Relaxed structures: La2Ni2In

Films of La2Ni2In with (100) faces were cut to different thicknesses. Each has the bulk's composition, and bare surfaces. Indices refer to the conventional cell of the ordered crystal (P4/mbm). The in-plane lattice was held at the bulk's, and all atoms relaxed.

La2Ni2In (P4/mbm), relaxed in r2SCAN (VASP):
{"group": "P4/mbm", "cell": {"a": 7.627, "c": 3.868}, "sites": [["In", "2a", 0, 0, 0], ["La", "4h", 0.1776, 0.6776, 0.5], ["Ni", "4g", 0.1175, 0.3825, 0]]}

The (100) surface of La2Ni2In (P4/mbm), 3.8 Å film, relaxed in r2SCAN (VASP):
5
Lattice="7.6272 0 0 0 3.8685 0 0 0 15.6309" pbc="T T F"
La 4.864 1.934 6.304
Ni 2.6 0 7.673
In 0 0 7.815
Ni 5.028 0 7.958
La 2.764 1.934 9.327

The (100) surface of La2Ni2In (P4/mbm), 7.5 Å film, relaxed in r2SCAN (VASP):
10
Lattice="7.6272 0 0 0 3.8685 0 0 0 19.3857" pbc="T T F"
La 4.811 1.934 6.401
Ni 2.794 0 7.377
In 0.1 0 7.562
Ni 5.094 0 8.2
La 2.455 1.934 9.25
La 6.269 1.934 10.136
Ni 1.28 0 11.186
In 3.914 0 11.824
Ni 6.607 0 12.009
La 0.998 1.934 12.984

The (100) surface of La2Ni2In (P4/mbm), 7.5 Å film, relaxed in PBEsol (VASP):
10
Lattice="7.5094 0 0 0 3.8205 0 0 0 19.3857" pbc="T T F"
La 4.738 1.91 6.463
Ni 2.761 0 7.371
In 0.097 0 7.602
Ni 5.011 0 8.295
La 2.412 1.91 9.255
La 6.167 1.91 10.131
Ni 1.256 0 11.091
In 3.852 0 11.784
Ni 6.515 0 12.014
La 0.983 1.91 12.923

The (100) surface of La2Ni2In (P4/mbm), 11.3 Å film, relaxed in r2SCAN (VASP):
15
Lattice="7.6272 0 0 0 3.8685 0 0 0 23.1406" pbc="T T F"
La 4.942 1.934 6.423
Ni 2.779 0 7.161
In 0.02 0 7.693
Ni 4.916 0 8.31
La 2.439 1.934 9.114
La 6.301 1.934 10.205
Ni 0.908 0 10.674
In 3.814 0 11.57
Ni 6.719 0 12.467
La 1.326 1.934 12.936
La 5.188 1.934 14.027
Ni 2.711 0 14.831
In 7.607 0 15.447
Ni 4.848 0 15.979
La 2.685 1.934 16.717
